Tetragonal Ge5S2Se3 from first principles

The starting structure is that of GeSe (Fm-3m), with 2/5 of the Se replaced by S in one ordered arrangement.

VASP relaxed the cell in r2SCAN, with PBE PAW potentials (S, Ge_d, Se), a 500 eV cutoff, Gaussian smearing of 0.1 eV. That geometry also served for the hybrid HSE06 (VASP). A copy was also relaxed with PBEsol (VASP) and the machine-learned potential PET-MAD-S 1.6.

Computing times, on virtual CPUs of a shared AMD EPYC server
Method | k-points | One run
r2SCAN (VASP) | 7×7×7 | 3.6 min on 4 CPUs
PBEsol (VASP) | 7×7×7 | 3.3 min on 2 CPUs
MVS (VASP) | 7×7×7 | 11 min on 1 CPU
HSE06 (VASP) | 4×4×4 | 29 min on 16 CPUs
PET-MAD-S 1.6 | n/a | under 1 s on 1 CPU
One run is the wall time to compute the 10-atom cell from scratch, at fixed geometry with those k-points, plus any analysis of its bands, orbitals and charges, which differs between methods.

A machine-learned potential finds that this structure, once disturbed, distorts and gains at least 30 meV per atom. The formation energy's elemental references include the S8 molecule.

Property | r2SCAN | HSE06 | PBEsol | PET-MAD-S 1.6
Band gap (eV) | 0.00 | 0.15 | 0.00 | n/a
Formation energy (eV/atom) | −0.134 | n/a | −0.243 | −0.144
Volume per atom (Å³) | 21.18 | n/a | 20.54 | 21.47

It has no band gap in r2SCAN. mBJ in the program VASP has no result, as it failed a test of convergence.

At 0 K, PET-MAD-S 1.6 finds it unstable, with imaginary vibration at the zone centre (down to 142i cm⁻¹).

The crystal is tetragonal, I4/mmm (No. 139), with a = 3.915 Å, c = 27.630 Å. Its sites are S 4e (0, 0, 0.2027); Ge 4e (0, 0, 0.1013), 4e (0, 0, 0.2957), 2b (0, 0, 1/2); Se 4e (0, 0, 0.3992), 2a (0, 0, 0).